Relaxed structures: YScIn2N4

Shear strain was applied to YScIn2N4 between [001] and [010]. The strain is the decrease of the right angle between them, in hundredths of a radian. Indices refer to the conventional cell of the ordered crystal (Cm). Only the atoms relaxed in the strained cells.

YScIn2N4 (Cm), relaxed in r2SCAN (VASP):
{"group": "Cm", "cell": {"a": 10.997, "b": 3.328, "c": 5.71, "beta": 99.33}, "sites": [["In", "2a", 0.2509, 0, 0.7459], ["In", "2a", 0.4976, 0.5, 0.0004], ["N", "2a", 0.1187, 0, 0.3817], ["N", "2a", 0.1232, 0.5, 0.8634], ["N", "2a", 0.3783, 0, 0.1285], ["N", "2a", 0.3802, 0.5, 0.6242], ["Sc", "2a", 0.0022, 0.5, 0.5096], ["Y", "2a", 0.2488, 0.5, 0.2462]]}

YScIn2N4 (Cm), relaxed in optB88-vdW (SIESTA):
{"group": "Cm", "cell": {"a": 11.096, "b": 3.36, "c": 5.756, "beta": 99.28}, "sites": [["In", "2a", 0.2516, 0, 0.7454], ["In", "2a", 0.4971, 0.5, 0.0009], ["N", "2a", 0.1183, 0, 0.3818], ["N", "2a", 0.1232, 0.5, 0.8624], ["N", "2a", 0.3777, 0, 0.1339], ["N", "2a", 0.3819, 0.5, 0.6201], ["Sc", "2a", 0.0023, 0.5, 0.5092], ["Y", "2a", 0.2479, 0.5, 0.2462]]}

YScIn2N4 (Cm), +1.5% shear strain between [001] and [010], relaxed in r2SCAN (VASP):
8
Lattice="-0.8959 -1.6705 -5.4274 -0.8709 1.6573 -5.4274 5.71 0.0428 0.0086" pbc="T T T"
In -1.76 -0.01 -10.829
N 2.009 0.012 -9.549
Y 0.083 0.003 -8.126
N 3.829 0.024 -6.758
Sc 2.022 0.012 -5.447
N 0.066 0.006 -4.105
In 3.816 0.031 -2.717
N 1.97 0.012 -1.285

YScIn2N4 (Cm), +1.5% shear strain between [001] and [010], relaxed in PBEsol (GPAW):
8
Lattice="-0.8806 -1.6596 -5.3889 -0.8559 1.6466 -5.3889 5.6619 0.0425 0.0005" pbc="T T T"
In -1.726 -0.01 -10.755
N 1.996 0.011 -9.493
Y 0.091 0.004 -8.066
N 3.804 0.024 -6.718
Sc 2.014 0.011 -5.406
N 0.083 0.007 -4.077
In 3.783 0.031 -2.704
N 1.956 0.012 -1.278

YScIn2N4 (Cm), +1.5% shear strain between [001] and [010], relaxed in optB88-vdW (SIESTA):
8
Lattice="-0.9008 -1.6866 -5.4761 -0.8756 1.6734 -5.4761 5.7558 0.0432 0.0063" pbc="T T T"
In -1.766 -0.011 -10.92
N 2.002 0.011 -9.655
Y 0.089 0.004 -8.19
N 3.857 0.024 -6.82
Sc 2.039 0.012 -5.497
N 0.1 0.007 -4.136
In 3.844 0.032 -2.751
N 1.987 0.012 -1.294

YScIn2N4 (Cm), +3% shear strain between [001] and [010], relaxed in r2SCAN (VASP):
8
Lattice="-0.9084 -1.677 -5.4274 -0.8584 1.6508 -5.4273 5.71 0.0855 0.0086" pbc="T T T"
In -1.76 -0.02 -10.829
N 2.009 0.025 -9.549
Y 0.083 0.007 -8.125
N 3.828 0.048 -6.759
Sc 2.022 0.023 -5.447
N 0.066 0.012 -4.106
In 3.816 0.062 -2.716
N 1.97 0.025 -1.285

YScIn2N4 (Cm), +3% shear strain between [001] and [010], relaxed in PBEsol (GPAW):
8
Lattice="-0.893 -1.6661 -5.3889 -0.8435 1.64 -5.3889 5.6619 0.085 0.0005" pbc="T T T"
In -1.725 -0.019 -10.755
N 1.996 0.022 -9.493
Y 0.092 0.008 -8.066
N 3.804 0.049 -6.719
Sc 2.013 0.022 -5.406
N 0.084 0.013 -4.078
In 3.783 0.062 -2.703
N 1.956 0.024 -1.279

YScIn2N4 (Cm), +3% shear strain between [001] and [010], relaxed in optB88-vdW (SIESTA):
8
Lattice="-0.9134 -1.6932 -5.4761 -0.863 1.6668 -5.4761 5.7558 0.0864 0.0063" pbc="T T T"
In -1.765 -0.021 -10.92
N 2.002 0.021 -9.656
Y 0.089 0.008 -8.19
N 3.856 0.049 -6.821
Sc 2.038 0.024 -5.497
N 0.101 0.014 -4.136
In 3.844 0.064 -2.75
N 1.987 0.024 -1.294

YScIn2N4 (Cm), +4.5% shear strain between [001] and [010], relaxed in r2SCAN (VASP):
8
Lattice="-0.9209 -1.6836 -5.4274 -0.8459 1.6442 -5.4273 5.71 0.1283 0.0086" pbc="T T T"
N 2.008 0.037 -9.55
Y 0.084 0.01 -8.125
N 3.828 0.072 -6.76
In -0.913 -1.674 -5.401
Sc 2.021 0.035 -5.446
N 0.067 0.018 -4.106
In 3.816 0.093 -2.715
N 1.969 0.037 -1.285

YScIn2N4 (Cm), +4.5% shear strain between [001] and [010], relaxed in PBEsol (GPAW):
8
Lattice="-0.9054 -1.6726 -5.3889 -0.8311 1.6335 -5.3889 5.6619 0.1275 0.0005" pbc="T T T"
N 1.995 0.033 -9.494
Y 0.092 0.012 -8.066
N 3.803 0.072 -6.72
In -0.893 -1.662 -5.365
Sc 2.012 0.033 -5.405
N 0.085 0.02 -4.078
In 3.783 0.093 -2.702
N 1.956 0.036 -1.279

YScIn2N4 (Cm), +4.5% shear strain between [001] and [010], relaxed in optB88-vdW (SIESTA):
8
Lattice="-0.926 -1.6998 -5.4761 -0.8504 1.6601 -5.476 5.7558 0.1295 0.0063" pbc="T T T"
In -1.765 -0.032 -10.92
N 2.001 0.032 -9.657
Y 0.09 0.012 -8.189
N 3.855 0.073 -6.822
Sc 2.038 0.036 -5.496
N 0.102 0.021 -4.136
In 3.845 0.096 -2.748
N 1.986 0.036 -1.295
